Relaxed structures: Nb5Ir7

The amount of Ta in Nb5Ir7 was varied, by putting it in place of one Nb atom (site 2 of 3) in cells of 24 and 12 atoms. In each cell the atoms and the lattice relaxed.

Ta substituting for Nb (site 2 of 3) in Nb5Ir7 (Pmm2), 10% Ta, relaxed in r2SCAN:
24
Lattice="-2.8293 0.0212 4.8246 2.8293 0.0212 4.8246 0 13.6957 0.0599" pbc="T T T"
Ir 0 6.853 0.373
Ta 0 2.293 1.838
Nb 0 11.433 1.856
Ir -1.41 0.034 2.45
Ir 1.41 0.034 2.45
Ir -1.415 6.857 2.714
Ir 1.415 6.857 2.714
Nb 0 4.693 3.618
Nb 0 9.057 3.58
Ir -1.416 2.347 4.233
Ir 1.416 2.347 4.233
Ir -1.413 11.381 4.247
Ir 1.413 11.381 4.247
Nb 0 13.694 4.877
Ir 0 6.872 5.199
Ir -1.414 9.108 5.924
Ir 1.414 9.108 5.924
Ir -1.42 4.615 5.959
Ir 1.42 4.615 5.959
Nb 0 2.305 6.657
Nb 0 11.467 6.68
Nb 0 4.708 8.431
Nb 0 9.082 8.406
Nb 0 13.701 9.695

Ta substituting for Nb (site 2 of 3) in Nb5Ir7 (Pmm2), 10% Ta, relaxed in PBEsol:
24
Lattice="-2.8123 0.0143 4.8013 2.8123 0.0143 4.8013 0 13.6133 0.0406" pbc="T T T"
Nb 0 13.584 0.059
Ir 0 6.811 0.346
Ta 0 2.27 1.826
Nb 0 11.363 1.839
Ir -1.403 0.022 2.464
Ir 1.403 0.022 2.464
Ir -1.407 6.813 2.686
Ir 1.407 6.813 2.686
Nb 0 9.007 3.537
Nb 0 4.646 3.566
Ir -1.407 2.323 4.213
Ir 1.407 2.323 4.213
Ir -1.404 11.312 4.225
Ir 1.404 11.312 4.225
Nb 0 13.615 4.867
Ir 0 6.823 5.148
Ir -1.41 4.587 5.903
Ir 1.41 4.587 5.903
Ir -1.406 9.044 5.879
Ir 1.406 9.044 5.879
Nb 0 2.276 6.624
Nb 0 11.39 6.641
Nb 0 9.024 8.34
Nb 0 4.653 8.356

Ta substituting for Nb (site 2 of 3) in Nb5Ir7 (Pmm2), 10% Ta, relaxed in HSE06:
24
Lattice="-2.8148 0.0242 4.8076 2.8148 0.0242 4.8076 0 13.6449 0.0685" pbc="T T T"
Ir 0 6.831 0.384
Ta 0 2.292 1.832
Nb 0 11.392 1.864
Ir -1.404 0.038 2.431
Ir 1.404 0.038 2.431
Ir -1.409 6.833 2.71
Ir 1.409 6.833 2.71
Nb 0 4.693 3.626
Nb 0 9.013 3.585
Ir -1.409 2.346 4.216
Ir 1.409 2.346 4.216
Ir -1.407 11.335 4.235
Ir 1.407 11.335 4.235
Nb 0 13.638 4.845
Ir 0 6.853 5.193
Ir -1.412 4.603 5.948
Ir 1.412 4.603 5.948
Ir -1.408 9.073 5.906
Ir 1.408 9.073 5.906
Nb 0 2.301 6.63
Nb 0 11.429 6.664
Nb 0 4.706 8.42
Nb 0 9.047 8.391
Nb 0 13.649 9.646

Ta substituting for Nb (site 2 of 3) in Nb5Ir7 (Pmm2), 20% Ta, relaxed in r2SCAN:
12
Lattice="-2.8281 0 0 0 -0.0308 -4.825 0 -13.6982 -0.0872" pbc="T T T"
Ir 0 -6.874 -4.53
Ir -1.414 -9.137 -3.756
Ir -1.414 -4.644 -3.808
Ta 0 -11.428 -3.064
Nb 0 -2.284 -3.038
Ir -1.414 -13.679 -2.462
Ir -1.414 -6.867 -2.19
Nb 0 -9.024 -1.277
Nb 0 -4.66 -1.326
Ir -1.414 -11.376 -0.665
Ir -1.414 -2.339 -0.647
Nb 0 -0.044 -0.007

Ta substituting for Nb (site 2 of 3) in Nb5Ir7 (Pmm2), 20% Ta, relaxed in PBEsol:
12
Lattice="-2.8107 0 0 0 -0.0209 -4.8025 0 -13.6185 -0.0593" pbc="T T T"
Nb 0 -0.052 -4.775
Ir 0 -6.826 -4.513
Ir -1.405 -4.609 -3.781
Ir -1.405 -9.066 -3.745
Ta 0 -11.364 -3.025
Nb 0 -2.265 -3.008
Ir -1.405 -13.608 -2.397
Ir -1.405 -6.82 -2.172
Nb 0 -8.984 -1.286
Nb 0 -4.622 -1.32
Ir -1.405 -11.312 -0.638
Ir -1.405 -2.319 -0.624

Ta substituting for Nb (site 2 of 3) in Nb5Ir7 (Pmm2), 20% Ta, relaxed in HSE06:
12
Lattice="-2.8185 0 0 0 -0.0414 -4.8026 0 -13.6516 -0.1172" pbc="T T T"
Ir 0 -6.857 -4.511
Ir -1.409 -4.648 -3.81
Ir -1.409 -9.103 -3.742
Ta 0 -11.388 -3.075
Nb 0 -2.286 -3.039
Ir -1.409 -13.63 -2.493
Ir -1.409 -6.849 -2.184
Nb 0 -8.983 -1.265
Nb 0 -4.649 -1.329
Ir -1.409 -11.337 -0.686
Ir -1.409 -2.34 -0.664
Nb 0 -0.064 -0.031
